Relaxed structures: LiScPdGe

Films of LiScPdGe with (110) faces were cut to different thicknesses. Each has the bulk's composition, and bare surfaces. The in-plane lattice was held at the bulk's, and all atoms relaxed.

The (110) surface of LiScPdGe (F-43m), 4.4 Å film, relaxed in r2SCAN (VASP):
8
Lattice="6.2546 0 0 0 4.4227 0 0 0 15.1961" pbc="T T F"
Li 2.53 2.211 5.272
Ge 1.756 0 6.511
Pd 0.205 2.211 6.523
Sc 4.89 0 6.737
Sc 1.763 2.211 8.459
Pd 3.333 0 8.673
Ge 4.883 2.211 8.685
Li 5.658 0 9.924

The (110) surface of LiScPdGe (F-43m), 4.4 Å film, relaxed in PBEsol (Quantum ESPRESSO):
8
Lattice="6.2081 0 0 0 4.3898 0 0 0 15.1961" pbc="T T F"
Li 2.558 2.195 5.338
Pd 0.204 2.195 6.542
Ge 1.702 0 6.554
Sc 4.847 0 6.715
Sc 1.743 2.195 8.481
Ge 4.806 2.195 8.642
Pd 3.308 0 8.655
Li 5.662 0 9.858

The (110) surface of LiScPdGe (F-43m), 6.6 Å film, relaxed in r2SCAN (VASP):
12
Lattice="6.2546 0 0 0 4.4227 0 0 0 17.3922" pbc="T T F"
Li 2.191 2.211 5.128
Ge 1.72 0 6.461
Sc 4.782 0 6.496
Pd 0.16 2.211 6.738
Li 0.23 0 8.696
Pd 3.413 0 8.696
Sc 1.959 2.211 8.696
Ge 4.837 2.211 8.696
Pd 0.16 2.211 10.654
Ge 1.72 0 10.931
Sc 4.782 0 10.896
Li 2.191 2.211 12.264

The (110) surface of LiScPdGe (F-43m), 6.6 Å film, relaxed in PBEsol (Quantum ESPRESSO):
12
Lattice="6.2081 0 0 0 4.3898 0 0 0 17.3922" pbc="T T F"
Li 2.282 2.195 5.224
Ge 1.685 0 6.497
Sc 4.728 0 6.504
Pd 0.147 2.195 6.734
Li 0.192 0 8.696
Pd 3.365 0 8.696
Sc 1.913 2.195 8.696
Ge 4.784 2.195 8.696
Pd 0.147 2.195 10.658
Ge 1.685 0 10.895
Sc 4.728 0 10.888
Li 2.282 2.195 12.169

The (110) surface of LiScPdGe (F-43m), 8.8 Å film, relaxed in r2SCAN (VASP):
16
Lattice="6.2546 0 0 0 4.4227 0 0 0 19.5882" pbc="T T F"
Li 2.147 2.211 5.126
Ge 1.663 0 6.451
Sc 4.597 0 6.57
Pd 6.251 2.211 6.64
Sc 1.931 2.211 8.416
Li 0.159 0 8.705
Ge 4.83 2.211 8.7
Pd 3.44 0 8.935
Pd 0.313 2.211 10.653
Ge 1.702 0 10.888
Li 3.286 2.211 10.883
Sc 5.058 0 11.172
Pd 3.124 0 12.948
Sc 1.47 2.211 13.018
Ge 4.79 2.211 13.138
Li 5.275 0 14.462

The (110) surface of LiScPdGe (F-43m), 8.8 Å film, relaxed in PBEsol (Quantum ESPRESSO):
16
Lattice="6.2081 0 0 0 4.3898 0 0 0 19.5882" pbc="T T F"
Li 2.18 2.195 5.174
Ge 1.644 0 6.497
Sc 4.569 0 6.581
Pd 0.011 2.195 6.657
Sc 1.893 2.195 8.447
Li 0.146 0 8.724
Ge 4.789 2.195 8.707
Pd 3.393 0 8.912
Pd 0.289 2.195 10.677
Ge 1.685 0 10.881
Li 3.25 2.195 10.865
Sc 4.997 0 11.142
Pd 3.115 0 12.931
Sc 1.465 2.195 13.007
Ge 4.748 2.195 13.091
Li 5.284 0 14.414
